Relaxed structures from a DFT study of Ba on Ga's site in GaN (P63mc)

They can include metastable forms and reference structures, such as a clean host or a free molecule. Learned potentials proposed many of the starting structures, and made any amorphous part.

A periodic cell (BaGa35N36, net moment 1 μB), relaxed in HSE06:
72
Lattice="9.5516 0 0 4.7758 8.2719 0 0 0 10.3689" pbc="T T T"
Ga 6.259 1.865 0.02
Ga 12.693 7.24 0.017
N 4.799 4.608 1.939
N 9.565 7.357 1.936
N 3.199 1.846 1.956
N 6.397 1.84 1.956
N 7.989 4.595 1.957
N 11.159 4.599 1.956
N 6.386 7.375 1.955
N 12.752 7.376 1.954
N 9.577 1.849 2.378
Ga 4.787 0.916 2.583
Ga 3.205 3.687 2.582
Ga 6.391 3.691 2.582
Ga 4.801 6.446 2.581
Ga 7.977 6.439 2.585
Ga 11.149 6.438 2.583
Ga 1.634 0.921 2.688
Ga 7.962 0.919 2.707
Ga 9.576 3.705 2.685
N 4.789 0.918 4.524
N 3.211 3.691 4.528
N 6.382 3.69 4.528
N 4.796 6.438 4.527
N 7.98 6.442 4.53
N 11.152 6.441 4.525
N 1.644 0.908 4.632
N 7.942 0.907 4.638
N 9.57 3.72 4.631
Ga 9.574 1.847 5.17
Ga 3.223 1.859 5.181
Ga 6.347 1.862 5.17
Ga 4.794 4.605 5.178
Ga 7.962 4.617 5.188
Ga 11.181 4.613 5.184
Ga 6.391 7.338 5.187
Ga 12.746 7.321 5.171
Ga 9.565 7.358 5.178
N 3.215 1.866 7.108
N 6.325 1.862 7.099
N 4.79 4.601 7.136
N 7.943 4.605 7.119
N 11.183 4.598 7.112
N 6.375 7.323 7.118
N 12.736 7.299 7.102
N 9.557 7.351 7.134
N 9.543 1.823 7.192
Ga 7.89 0.877 7.604
Ga 1.658 0.894 7.717
Ga 9.565 3.73 7.727
Ga 4.764 0.919 7.772
Ga 3.2 3.682 7.775
Ga 6.376 3.681 7.768
Ga 4.787 6.436 7.767
Ga 7.964 6.428 7.782
Ga 11.14 6.414 7.772
N 7.475 0.647 9.515
N 1.911 0.782 9.594
N 9.586 3.973 9.603
N 4.775 0.908 9.717
N 3.219 3.693 9.734
N 6.401 3.675 9.731
N 7.97 6.426 9.724
N 11.133 6.42 9.718
N 4.792 6.471 9.731
Ba 9.387 1.695 10.324
Ga 9.549 7.346 10.349
Ga 3.226 1.846 10.367
Ga 4.805 4.615 10.361
Ga 7.995 4.637 10.365
Ga 11.162 4.609 10.365
Ga 6.439 7.344 10.364

A periodic cell (BaGa35N36, charge -1), relaxed in HSE06:
72
Lattice="9.5516 0 0 4.7758 8.2719 0 0 0 10.3689" pbc="T T T"
Ba 9.543 1.827 0.164
N 3.173 1.831 1.94
N 6.39 1.829 1.94
N 4.784 4.595 1.939
N 7.981 4.582 1.942
N 11.137 4.581 1.941
N 6.372 7.37 1.942
N 9.557 7.35 1.933
N 12.744 7.369 1.94
Ga 4.781 0.917 2.565
N 9.557 1.836 2.632
Ga 3.186 3.672 2.568
Ga 6.38 3.671 2.568
Ga 4.782 6.44 2.569
Ga 7.966 6.432 2.567
Ga 11.149 6.431 2.566
Ga 1.647 0.891 2.724
Ga 7.917 0.89 2.725
Ga 9.559 3.73 2.723
N 4.786 0.916 4.513
N 3.2 3.682 4.518
N 6.376 3.68 4.519
N 4.787 6.433 4.52
N 7.973 6.437 4.516
N 11.15 6.438 4.514
N 1.676 0.881 4.652
N 7.898 0.88 4.651
N 9.564 3.762 4.651
Ga 9.562 1.84 5.059
Ga 3.231 1.853 5.193
Ga 6.341 1.851 5.193
Ga 4.788 4.599 5.171
Ga 7.944 4.622 5.194
Ga 11.183 4.622 5.194
Ga 6.386 7.321 5.195
Ga 12.737 7.318 5.193
Ga 9.562 7.354 5.171
N 9.554 1.833 7.114
N 3.225 1.862 7.112
N 6.335 1.861 7.111
N 4.784 4.595 7.127
N 7.928 4.611 7.114
N 11.189 4.61 7.112
N 6.371 7.309 7.115
N 12.743 7.305 7.111
N 9.557 7.35 7.127
Ga 1.63 0.902 7.691
Ga 7.928 0.896 7.687
Ga 9.56 3.709 7.692
Ga 4.779 0.918 7.787
Ga 3.196 3.678 7.773
Ga 6.371 3.676 7.772
Ga 4.781 6.429 7.772
Ga 7.965 6.43 7.787
Ga 11.149 6.429 7.788
N 7.663 0.745 9.544
N 1.897 0.758 9.547
N 9.567 4.017 9.547
N 4.781 0.917 9.728
N 3.197 3.679 9.731
N 6.383 3.674 9.731
N 4.785 6.444 9.731
N 7.969 6.434 9.729
N 11.149 6.431 9.729
Ga 3.222 1.818 10.334
Ga 6.34 1.812 10.333
Ga 7.979 4.636 10.334
Ga 11.148 4.631 10.334
Ga 6.417 7.343 10.333
Ga 12.702 7.336 10.333
Ga 9.56 7.353 10.338
Ga 4.79 4.6 10.356

A periodic cell (BaGa35N36, net moment 1 μB), relaxed in HSE06:
72
Lattice="9.5516 0 0 4.7758 8.2719 0 0 0 10.3689" pbc="T T T"
Ba 9.584 1.884 0.227
N 3.167 1.827 1.936
N 6.386 1.829 1.941
N 4.78 4.59 1.933
N 7.975 4.575 1.936
N 11.132 4.573 1.933
N 9.555 7.347 1.927
N 6.365 7.363 1.939
N 12.744 7.36 1.942
Ga 4.779 0.911 2.563
N 9.55 1.824 2.592
Ga 3.188 3.671 2.566
Ga 6.369 3.67 2.57
Ga 4.779 6.427 2.572
Ga 7.966 6.43 2.561
Ga 11.145 6.428 2.562
Ga 1.694 0.852 2.727
Ga 7.861 0.853 2.726
Ga 9.552 3.784 2.729
N 4.785 0.914 4.511
N 3.198 3.679 4.511
N 6.372 3.677 4.516
N 4.784 6.43 4.519
N 7.971 6.436 4.509
N 11.149 6.436 4.51
N 1.635 0.899 4.638
N 7.933 0.899 4.639
N 9.56 3.714 4.638
Ga 9.558 1.835 5.206
Ga 3.228 1.857 5.189
Ga 6.343 1.854 5.193
Ga 4.785 4.595 5.172
Ga 7.933 4.617 5.188
Ga 11.187 4.618 5.186
Ga 6.378 7.314 5.192
Ga 12.741 7.316 5.194
Ga 9.56 7.352 5.17
N 3.22 1.857 7.105
N 6.344 1.854 7.112
N 4.782 4.594 7.125
N 7.93 4.61 7.104
N 11.186 4.611 7.101
N 6.37 7.315 7.11
N 9.556 7.349 7.122
N 12.742 7.318 7.113
N 9.557 1.838 7.161
Ga 1.64 0.895 7.705
Ga 7.926 0.895 7.721
Ga 9.559 3.728 7.691
Ga 4.78 0.916 7.776
Ga 3.194 3.677 7.766
Ga 6.369 3.675 7.767
Ga 4.78 6.428 7.769
Ga 7.965 6.432 7.777
Ga 11.148 6.432 7.777
N 9.566 4.014 9.545
N 1.869 0.774 9.563
N 7.731 0.785 9.588
N 4.792 0.918 9.721
N 3.192 3.678 9.726
N 6.383 3.676 9.727
N 4.786 6.441 9.728
N 7.968 6.441 9.723
N 11.156 6.446 9.722
Ga 3.234 1.818 10.324
Ga 6.351 1.818 10.33
Ga 4.788 4.599 10.349
Ga 7.966 4.641 10.324
Ga 11.16 4.648 10.321
Ga 6.407 7.342 10.327
Ga 12.717 7.346 10.332
Ga 9.561 7.355 10.333

A periodic cell (BaGa35N36, charge +1), relaxed in HSE06:
72
Lattice="9.5516 0 0 4.7758 8.2719 0 0 0 10.3689" pbc="T T T"
Ga 3.231 1.89 0.037
Ga 6.216 1.858 0.025
Ga 7.989 4.629 0.018
Ga 11.195 4.596 0.029
Ga 12.665 7.211 0.022
Ga 6.425 7.342 0.022
N 4.812 4.615 1.939
N 9.571 7.36 1.939
N 12.76 7.38 1.949
N 6.406 1.843 1.951
N 3.222 1.859 1.974
N 7.999 4.599 1.962
N 11.181 4.609 1.971
N 6.396 7.379 1.963
N 9.617 1.867 2.223
Ga 4.801 0.916 2.596
Ga 3.224 3.699 2.603
Ga 6.399 3.695 2.588
Ga 4.809 6.449 2.589
Ga 7.985 6.442 2.599
Ga 11.156 6.448 2.594
Ga 1.652 0.931 2.669
Ga 7.984 0.93 2.673
Ga 9.594 3.711 2.664
N 4.793 0.92 4.532
N 3.219 3.695 4.543
N 6.391 3.695 4.53
N 4.805 6.442 4.531
N 7.983 6.442 4.543
N 11.156 6.442 4.53
N 1.634 0.92 4.616
N 7.966 0.92 4.605
N 9.576 3.703 4.613
Ga 9.578 1.849 5.193
Ga 3.222 1.861 5.18
Ga 6.356 1.866 5.155
Ga 4.804 4.61 5.183
Ga 7.973 4.613 5.187
Ga 11.182 4.611 5.181
Ga 6.394 7.349 5.188
Ga 12.754 7.325 5.157
Ga 9.57 7.359 5.18
N 3.201 1.865 7.116
N 6.315 1.864 7.088
N 4.796 4.605 7.141
N 7.959 4.598 7.131
N 11.176 4.586 7.117
N 6.378 7.34 7.134
N 9.555 7.349 7.134
N 12.732 7.291 7.091
N 9.52 1.809 7.219
Ga 7.846 0.852 7.601
Ga 1.65 0.906 7.721
Ga 9.572 3.719 7.73
Ga 4.758 0.916 7.755
Ga 3.208 3.688 7.774
Ga 6.38 3.68 7.763
Ga 4.787 6.439 7.763
Ga 7.966 6.428 7.768
Ga 11.135 6.409 7.759
N 7.417 0.617 9.53
N 1.868 0.85 9.662
N 4.73 0.894 9.705
N 3.236 3.706 9.734
N 6.411 3.663 9.731
N 9.62 3.907 9.66
N 7.96 6.425 9.721
N 11.101 6.392 9.709
N 4.785 6.489 9.731
Ba 9.276 1.63 10.208
Ga 4.821 4.626 10.365
Ga 9.543 7.34 10.361

A periodic cell (BaGa35N36, charge +1), relaxed in DD-RSH-CAM:
72
Lattice="9.5516 0 0 4.7758 8.2719 0 0 0 10.3689" pbc="T T T"
Ga 6.245 1.86 0.026
Ga 7.887 4.683 0.029
Ga 11.227 4.653 0.019
Ga 12.717 7.245 0.017
N 3.188 1.83 1.946
N 4.785 4.592 1.93
N 11.145 4.582 1.95
N 9.557 7.347 1.932
N 6.377 7.355 1.946
N 12.746 7.359 1.948
N 6.387 1.83 1.952
N 7.975 4.58 1.956
N 9.563 1.832 2.388
Ga 4.776 0.907 2.583
Ga 3.198 3.665 2.579
Ga 6.37 3.674 2.587
Ga 4.794 6.43 2.579
Ga 7.969 6.438 2.583
Ga 11.141 6.434 2.581
Ga 1.63 0.9 2.679
Ga 7.945 0.901 2.702
Ga 9.563 3.697 2.699
N 4.782 0.913 4.521
N 3.201 3.678 4.522
N 6.37 3.681 4.524
N 4.789 6.428 4.522
N 7.972 6.439 4.523
N 11.146 6.437 4.518
N 1.639 0.898 4.621
N 7.933 0.899 4.636
N 9.561 3.716 4.636
Ga 9.57 1.832 5.132
Ga 3.215 1.848 5.177
Ga 6.338 1.853 5.165
Ga 4.783 4.597 5.171
Ga 7.939 4.619 5.166
Ga 11.183 4.615 5.163
Ga 6.38 7.33 5.18
Ga 12.742 7.314 5.162
Ga 9.558 7.354 5.168
N 3.208 1.857 7.108
N 6.329 1.857 7.098
N 4.778 4.593 7.133
N 7.927 4.61 7.102
N 11.179 4.607 7.1
N 6.366 7.32 7.112
N 9.552 7.349 7.125
N 12.737 7.305 7.098
N 9.545 1.831 7.186
Ga 7.901 0.882 7.581
Ga 9.553 3.729 7.59
Ga 1.652 0.886 7.709
Ga 4.765 0.917 7.759
Ga 3.192 3.674 7.758
Ga 6.364 3.676 7.751
Ga 4.782 6.427 7.758
Ga 7.958 6.436 7.758
Ga 11.142 6.428 7.75
N 7.539 0.683 9.527
N 9.555 4.118 9.539
N 1.851 0.79 9.598
N 4.775 0.902 9.709
N 3.195 3.672 9.725
N 6.39 3.666 9.725
N 4.79 6.447 9.725
N 7.977 6.435 9.71
N 11.138 6.432 9.708
Ba 9.42 1.869 10.348
Ga 3.215 1.818 10.359
Ga 4.787 4.599 10.357
Ga 6.412 7.351 10.358
Ga 9.551 7.353 10.354

A periodic cell (BaGa35N36, net moment 1 μB), relaxed in DD-RSH-CAM:
72
Lattice="9.5516 0 0 4.7758 8.2719 0 0 0 10.3689" pbc="T T T"
Ga 6.257 1.871 0.024
Ga 12.701 7.232 0.021
N 4.798 4.606 1.939
N 9.565 7.356 1.937
N 3.196 1.844 1.954
N 6.397 1.839 1.959
N 7.989 4.595 1.957
N 11.157 4.597 1.955
N 6.386 7.374 1.955
N 12.752 7.375 1.957
N 9.573 1.847 2.393
Ga 4.785 0.916 2.582
Ga 3.203 3.685 2.579
Ga 6.391 3.692 2.582
Ga 4.802 6.444 2.58
Ga 7.976 6.439 2.583
Ga 11.148 6.436 2.583
Ga 1.634 0.919 2.692
Ga 7.959 0.917 2.715
Ga 9.574 3.706 2.689
N 4.789 0.918 4.525
N 3.21 3.69 4.527
N 6.382 3.69 4.529
N 4.797 6.437 4.527
N 7.98 6.442 4.53
N 11.152 6.44 4.526
N 1.646 0.907 4.635
N 7.94 0.905 4.646
N 9.57 3.723 4.634
Ga 9.575 1.848 5.164
Ga 3.223 1.859 5.182
Ga 6.345 1.862 5.17
Ga 4.793 4.604 5.177
Ga 7.962 4.618 5.188
Ga 11.181 4.613 5.184
Ga 6.392 7.337 5.187
Ga 12.746 7.319 5.171
Ga 9.564 7.358 5.177
N 3.216 1.865 7.108
N 6.327 1.861 7.101
N 4.789 4.6 7.137
N 7.942 4.606 7.119
N 11.183 4.599 7.112
N 6.374 7.321 7.117
N 12.737 7.3 7.102
N 9.557 7.351 7.135
N 9.547 1.826 7.186
Ga 7.898 0.88 7.586
Ga 1.659 0.893 7.716
Ga 9.565 3.732 7.724
Ga 4.764 0.92 7.772
Ga 3.2 3.681 7.774
Ga 6.377 3.682 7.766
Ga 4.788 6.435 7.765
Ga 7.964 6.429 7.782
Ga 11.141 6.415 7.771
N 7.484 0.647 9.51
N 1.899 0.781 9.591
N 9.583 3.974 9.6
N 4.784 0.91 9.719
N 3.216 3.691 9.735
N 6.403 3.677 9.731
N 7.973 6.429 9.725
N 11.139 6.428 9.718
N 4.795 6.468 9.731
Ba 9.381 1.704 10.341
Ga 9.55 7.348 10.349
Ga 3.223 1.838 10.36
Ga 4.803 4.611 10.36
Ga 7.996 4.642 10.362
Ga 11.159 4.613 10.359
Ga 6.441 7.345 10.36

A periodic cell (BaGa35N36, charge -1), relaxed in DD-RSH-CAM:
72
Lattice="9.5516 0 0 4.7758 8.2719 0 0 0 10.3689" pbc="T T T"
Ba 9.543 1.827 0.165
N 3.173 1.83 1.941
N 6.391 1.829 1.94
N 4.784 4.595 1.94
N 7.982 4.581 1.943
N 11.136 4.581 1.941
N 9.557 7.35 1.934
N 6.371 7.371 1.943
N 12.744 7.37 1.941
Ga 4.781 0.917 2.565
N 9.557 1.836 2.634
Ga 3.186 3.672 2.567
Ga 6.381 3.671 2.567
Ga 4.783 6.441 2.568
Ga 7.966 6.432 2.567
Ga 11.149 6.431 2.565
Ga 1.647 0.891 2.726
Ga 7.917 0.89 2.727
Ga 9.559 3.73 2.726
N 4.786 0.916 4.514
N 3.2 3.682 4.518
N 6.376 3.68 4.519
N 4.787 6.434 4.52
N 7.973 6.437 4.516
N 11.15 6.438 4.514
N 1.676 0.881 4.654
N 7.898 0.88 4.653
N 9.564 3.762 4.653
Ga 9.562 1.84 5.054
Ga 3.231 1.853 5.193
Ga 6.341 1.851 5.193
Ga 4.788 4.599 5.169
Ga 7.944 4.622 5.194
Ga 11.182 4.622 5.194
Ga 6.386 7.321 5.195
Ga 12.737 7.318 5.193
Ga 9.562 7.354 5.17
N 9.554 1.833 7.111
N 3.225 1.862 7.112
N 6.334 1.86 7.111
N 4.784 4.595 7.127
N 7.928 4.611 7.114
N 11.189 4.61 7.112
N 6.371 7.309 7.115
N 9.556 7.35 7.128
N 12.742 7.305 7.112
Ga 1.631 0.902 7.689
Ga 7.928 0.896 7.684
Ga 9.56 3.71 7.69
Ga 4.779 0.918 7.787
Ga 3.196 3.678 7.772
Ga 6.371 3.676 7.771
Ga 4.781 6.429 7.771
Ga 7.964 6.43 7.787
Ga 11.149 6.428 7.787
N 7.667 0.747 9.545
N 1.895 0.759 9.548
N 9.567 4.014 9.547
N 4.781 0.917 9.729
N 3.197 3.679 9.732
N 6.384 3.674 9.732
N 4.786 6.445 9.731
N 7.969 6.434 9.729
N 11.148 6.431 9.729
Ga 3.223 1.817 10.332
Ga 6.34 1.811 10.332
Ga 7.979 4.636 10.332
Ga 11.147 4.632 10.332
Ga 6.418 7.343 10.332
Ga 12.701 7.336 10.332
Ga 9.559 7.352 10.338
Ga 4.789 4.6 10.356

A periodic cell (BaGa35N36, net moment 1 μB), relaxed in DD-RSH-CAM:
72
Lattice="9.5516 0 0 4.7758 8.2719 0 0 0 10.3689" pbc="T T T"
Ba 9.566 1.86 0.219
N 3.17 1.829 1.937
N 6.388 1.831 1.939
N 4.781 4.592 1.934
N 7.976 4.577 1.937
N 11.135 4.575 1.935
N 9.556 7.348 1.928
N 6.366 7.364 1.939
N 12.745 7.362 1.94
Ga 4.78 0.912 2.562
N 9.554 1.829 2.593
Ga 3.19 3.672 2.566
Ga 6.371 3.672 2.569
Ga 4.78 6.429 2.571
Ga 7.967 6.431 2.56
Ga 11.146 6.431 2.56
Ga 1.705 0.85 2.727
Ga 7.854 0.851 2.726
Ga 9.555 3.799 2.73
N 4.785 0.915 4.511
N 3.199 3.68 4.512
N 6.374 3.679 4.516
N 4.785 6.431 4.519
N 7.971 6.437 4.51
N 11.15 6.437 4.51
N 1.631 0.903 4.637
N 7.94 0.903 4.636
N 9.561 3.712 4.638
Ga 9.559 1.837 5.222
Ga 3.227 1.857 5.188
Ga 6.344 1.855 5.191
Ga 4.785 4.596 5.171
Ga 7.935 4.618 5.19
Ga 11.187 4.618 5.187
Ga 6.379 7.316 5.192
Ga 12.742 7.317 5.192
Ga 9.56 7.353 5.17
N 3.219 1.857 7.105
N 6.342 1.854 7.109
N 4.782 4.594 7.125
N 7.931 4.609 7.105
N 11.185 4.608 7.103
N 6.37 7.316 7.11
N 9.555 7.348 7.122
N 12.741 7.316 7.11
N 9.555 1.837 7.171
Ga 1.643 0.894 7.71
Ga 7.92 0.892 7.716
Ga 9.559 3.729 7.704
Ga 4.779 0.916 7.774
Ga 3.194 3.677 7.766
Ga 6.37 3.676 7.767
Ga 4.78 6.429 7.768
Ga 7.964 6.431 7.778
Ga 11.147 6.43 7.776
N 1.874 0.773 9.567
N 7.714 0.775 9.582
N 9.567 4.01 9.555
N 4.789 0.916 9.719
N 3.195 3.679 9.728
N 6.384 3.676 9.728
N 4.786 6.443 9.728
N 7.968 6.439 9.723
N 11.154 6.443 9.721
Ga 3.233 1.819 10.321
Ga 6.343 1.817 10.326
Ga 4.789 4.6 10.347
Ga 7.971 4.643 10.321
Ga 11.157 4.646 10.319
Ga 6.412 7.34 10.323
Ga 12.711 7.339 10.327
Ga 9.559 7.352 10.33

A periodic cell (BaGa35N36, charge +1), relaxed in DD-RSH-CAM:
72
Lattice="9.5516 0 0 4.7758 8.2719 0 0 0 10.3689" pbc="T T T"
Ga 3.24 1.897 0.041
Ga 6.205 1.867 0.032
Ga 7.993 4.625 0.018
Ga 11.195 4.595 0.03
Ga 12.66 7.2 0.027
Ga 6.43 7.339 0.024
N 4.812 4.617 1.941
N 9.569 7.359 1.941
N 6.4 1.845 1.954
N 3.223 1.859 1.978
N 7.998 4.6 1.964
N 11.181 4.61 1.973
N 6.396 7.378 1.965
N 12.757 7.375 1.951
N 9.613 1.864 2.22
Ga 4.799 0.914 2.597
Ga 3.224 3.7 2.601
Ga 6.399 3.697 2.589
Ga 7.985 6.442 2.599
Ga 11.153 6.447 2.596
Ga 4.808 6.451 2.59
Ga 1.647 0.933 2.667
Ga 7.985 0.931 2.666
Ga 9.593 3.706 2.659
N 4.791 0.92 4.534
N 3.22 3.696 4.543
N 6.39 3.697 4.532
N 4.805 6.443 4.534
N 7.981 6.442 4.544
N 11.155 6.441 4.534
N 1.633 0.921 4.616
N 7.965 0.921 4.604
N 9.576 3.702 4.612
Ga 9.577 1.849 5.19
Ga 3.221 1.863 5.178
Ga 6.355 1.866 5.151
Ga 4.804 4.611 5.184
Ga 7.973 4.612 5.186
Ga 11.182 4.609 5.179
Ga 6.394 7.349 5.188
Ga 12.752 7.326 5.153
Ga 9.568 7.359 5.178
N 3.203 1.866 7.116
N 6.313 1.865 7.086
N 4.796 4.607 7.145
N 7.96 4.597 7.133
N 11.175 4.587 7.117
N 6.378 7.341 7.136
N 9.555 7.35 7.133
N 12.73 7.291 7.091
N 9.518 1.806 7.22
Ga 7.843 0.853 7.586
Ga 1.653 0.909 7.713
Ga 9.573 3.718 7.729
Ga 4.758 0.917 7.755
Ga 3.208 3.689 7.773
Ga 6.38 3.68 7.764
Ga 4.786 6.442 7.763
Ga 7.967 6.428 7.767
Ga 11.134 6.409 7.759
N 7.407 0.619 9.538
N 1.878 0.857 9.664
N 4.731 0.894 9.705
N 3.24 3.711 9.734
N 6.412 3.666 9.733
N 9.626 3.896 9.662
N 7.965 6.424 9.721
N 11.1 6.391 9.709
N 4.785 6.495 9.734
Ba 9.297 1.613 10.185
Ga 4.823 4.63 10.366
Ga 9.545 7.341 10.362
